Relaxed structures: Hg2ZnTe3

One point defect at a time was put into strained Hg2ZnTe3: Hg-on-Zn antisite; Zn-on-Te antisite (4-fold site); Hg vacancy. The perfect cell has 24 atoms. Its lattice was held, and the atoms relaxed.

Hg2ZnTe3 (C2), under -2% of biaxial strain in the (100) plane (on the ordered crystal's own axes), relaxed in PBEsol:
{"group": "C2", "cell": {"a": 7.563, "b": 4.48, "c": 9.839, "beta": 91.59}, "sites": [["Hg", "4c", 0.1778, 0.1875, 0.1702], ["Te", "2a", 0, 0.5719, 0], ["Te", "4c", 0.238, 0.2436, 0.6507], ["Zn", "2b", 0, 0.5658, 0.5]]}

A neutral Hg-on-Zn antisite in Hg2ZnTe3 (C2), under -2% of biaxial strain in the (100) plane (on the ordered crystal's own axes), 24-atom cell, relaxed in PBEsol:
24
Lattice="0.2641 4.4801 7.558 -0.2641 4.4801 -7.558 -9.8388 -4.4801 0.0709" pbc="T T T"
Te -6.583 1.107 -5.704
Te -3.592 3.3 -5.596
Te -9.97 0.323 -3.721
Zn -5.051 0.26 -3.744
Hg -1.725 3.03 -2.47
Te -6.473 -1.201 -1.967
Te -6.511 3.3 -1.892
Te -3.52 1.107 -1.783
Te -3.378 5.544 -1.615
Hg -8.176 0.843 -1.352
Zn -4.91 -1.918 0.019
Te 0 2.584 0
Te 0 6.969 0
Zn -4.929 2.562 0.052
Hg -1.601 0.778 1.253
Hg -1.663 5.323 1.423
Te -6.461 1.064 1.686
Te -3.366 3.279 2.038
Hg -8.081 3.126 2.429
Hg -8.114 -1.45 2.541
Hg -4.787 0.646 3.814
Te 0.131 4.803 3.792
Hg -1.494 3.126 5.2
Hg -7.974 0.778 6.376

A neutral Zn-on-Te antisite (4-fold site) in Hg2ZnTe3 (C2), under -2% of biaxial strain in the (100) plane (on the ordered crystal's own axes), 24-atom cell, relaxed in PBEsol:
24
Lattice="0.2641 4.4801 7.558 -0.2641 4.4801 -7.558 -9.8388 -4.4801 0.0709" pbc="T T T"
Te -6.523 1.216 -5.671
Te -3.586 3.287 -5.444
Zn -0.132 4.252 -3.779
Zn -4.983 0.319 -3.72
Hg -1.829 3.256 -2.255
Te -6.517 -1.193 -2.043
Te -6.475 3.328 -1.934
Te -3.58 5.696 -1.816
Te -3.495 1.082 -1.693
Hg -8.329 0.717 -1.395
Te -0.023 6.983 -0.121
Zn -4.919 -1.762 0.035
Zn -4.919 2.537 0.035
Te -9.816 -1.977 0.191
Hg -1.621 5.304 1.331
Hg -1.51 0.717 1.466
Te -6.344 1.082 1.764
Te -3.364 3.328 2.005
Hg -8.01 3.256 2.326
Hg -8.065 -1.336 2.554
Zn -4.856 0.319 3.79
Te 0.132 4.901 3.779
Hg -1.51 3.144 5.075
Hg -7.954 0.824 6.298

A neutral Hg vacancy in Hg2ZnTe3 (C2), under -2% of biaxial strain in the (100) plane (on the ordered crystal's own axes), 24-atom cell, relaxed in PBEsol:
23
Lattice="0.2641 4.4801 7.558 -0.2641 4.4801 -7.558 -9.8388 -4.4801 0.0709" pbc="T T T"
Te -3.687 3.32 -5.57
Te -6.786 1.514 -5.522
Zn -5.131 0.342 -3.861
Te -0.175 4.749 -3.763
Hg -1.355 2.604 -2.548
Te -6.482 -1.113 -1.956
Te -6.475 3.34 -1.923
Te -3.575 1.11 -1.829
Te -3.502 5.52 -1.748
Hg -8.246 0.872 -1.311
Zn -4.996 -2.11 0.028
Te -0.02 7.053 0.041
Zn -4.959 2.476 0.074
Te -9.797 -1.909 0.179
Hg -1.633 0.811 1.351
Hg -1.569 5.314 1.492
Te -6.428 1.112 1.867
Te -3.393 3.328 2.021
Hg -7.866 3.416 2.289
Te -9.619 0.164 3.833
Zn -4.8 0.327 3.801
Hg -1.555 3.08 5.12
Hg -7.937 0.88 6.294
